Relaxed structures: YScAl2N4

One point defect at a time was put into YScAl2N4: Sc-on-Al antisite (site 2 of 2); Y vacancy; Al-on-Y antisite. The perfect cell has 32 atoms. Its lattice was held, and the atoms relaxed.

A neutral Sc-on-Al antisite (site 2 of 2) in YScAl2N4 (P2/m), 32-atom cell, relaxed in r2SCAN (VASP):
{"group": "C2/m", "cell": {"a": 10.819, "b": 6.246, "c": 10.246, "beta": 100.23}, "sites": [["Al", "2b", 0, 0.5, 0], ["Al", "4e", 0.25, 0.25, 0], ["Al", "4h", 0, 0.2472, 0.5], ["Al", "4i", 0.2498, 0, 0.5007], ["N", "4i", 0.0682, 0, 0.388], ["N", "4i", 0.0704, 0.5, 0.3897], ["N", "4i", 0.1812, 0.5, 0.111], ["N", "4i", 0.1873, 0, 0.1183], ["N", "8j", 0.0619, 0.2574, 0.8844], ["N", "8j", 0.1896, 0.2478, 0.6086], ["Sc", "2a", 0, 0, 0], ["Sc", "8j", 0.1252, 0.2506, 0.252], ["Y", "4i", 0.124, 0.5, 0.7436], ["Y", "4i", 0.1263, 0, 0.7487]]}

A neutral Sc-on-Al antisite (site 2 of 2) in YScAl2N4 (P2/m), 32-atom cell, relaxed in PBEsol (VASP):
{"group": "C2/m", "cell": {"a": 10.797, "b": 6.234, "c": 10.186, "beta": 100.27}, "sites": [["Al", "2a", 0, 0, 0], ["Al", "4e", 0.25, 0.25, 0], ["Al", "4h", 0, 0.2526, 0.5], ["Al", "4i", 0.2497, 0.5, 0.5006], ["N", "4i", 0.0681, 0.5, 0.3873], ["N", "4i", 0.0702, 0, 0.389], ["N", "4i", 0.1812, 0, 0.1114], ["N", "4i", 0.1868, 0.5, 0.119], ["N", "8j", 0.0615, 0.2434, 0.8838], ["N", "8j", 0.1899, 0.2521, 0.6093], ["Sc", "2b", 0, 0.5, 0], ["Sc", "8j", 0.125, 0.2496, 0.2518], ["Y", "4i", 0.124, 0, 0.7435], ["Y", "4i", 0.1265, 0.5, 0.7486]]}

A neutral Y vacancy in YScAl2N4 (P2/m), 32-atom cell, spin-polarized, relaxed in r2SCAN (VASP):
{"group": "C2/m", "cell": {"a": 10.819, "b": 6.246, "c": 10.246, "beta": 100.23}, "sites": [["Al", "4i", 0.122, 0, 0.2587], ["Al", "4i", 0.1252, 0.5, 0.2449], ["Al", "8j", 0.1192, 0.2338, 0.7406], ["N", "4i", 0.0541, 0.5, 0.8639], ["N", "4i", 0.0576, 0, 0.8625], ["N", "4i", 0.194, 0.5, 0.6355], ["N", "4i", 0.1941, 0, 0.6411], ["N", "8j", 0.0634, 0.251, 0.354], ["N", "8j", 0.1845, 0.2531, 0.1399], ["Sc", "4f", 0.25, 0.25, 0.5], ["Sc", "4g", 0, 0.2501, 0], ["Y", "2d", 0, 0.5, 0.5], ["Y", "4i", 0.2488, 0.5, 0.9927]]}

A neutral Al-on-Y antisite in YScAl2N4 (P2/m), 32-atom cell, relaxed in r2SCAN (VASP):
{"group": "C2/m", "cell": {"a": 10.819, "b": 6.246, "c": 10.246, "beta": 100.23}, "sites": [["Al", "2c", 0, 0, 0.5], ["Al", "4i", 0.1224, 0, 0.2575], ["Al", "4i", 0.1253, 0.5, 0.2439], ["Al", "8j", 0.1212, 0.2401, 0.7436], ["N", "4i", 0.053, 0.5, 0.8579], ["N", "4i", 0.0578, 0, 0.8645], ["N", "4i", 0.1816, 0, 0.6309], ["N", "4i", 0.1945, 0.5, 0.6356], ["N", "8j", 0.0584, 0.2299, 0.3689], ["N", "8j", 0.1851, 0.2552, 0.1425], ["Sc", "4f", 0.25, 0.25, 0.5], ["Sc", "4g", 0, 0.2481, 0], ["Y", "2d", 0, 0.5, 0.5], ["Y", "4i", 0.2487, 0.5, 0.9922]]}

A neutral Al-on-Y antisite in YScAl2N4 (P2/m), 32-atom cell, relaxed in PBEsol (VASP):
{"group": "C2/m", "cell": {"a": 10.797, "b": 6.234, "c": 10.186, "beta": 100.27}, "sites": [["Al", "2a", 0, 0, 0], ["Al", "4i", 0.1227, 0, 0.7564], ["Al", "4i", 0.1252, 0.5, 0.7454], ["Al", "8j", 0.1217, 0.2414, 0.2444], ["N", "4i", 0.0535, 0.5, 0.3587], ["N", "4i", 0.0577, 0, 0.3656], ["N", "4i", 0.182, 0, 0.1305], ["N", "4i", 0.1943, 0.5, 0.1348], ["N", "8j", 0.059, 0.2311, 0.8689], ["N", "8j", 0.1851, 0.2546, 0.6418], ["Sc", "4e", 0.25, 0.25, 0], ["Sc", "4h", 0, 0.2481, 0.5], ["Y", "2b", 0, 0.5, 0], ["Y", "4i", 0.2487, 0.5, 0.4931]]}
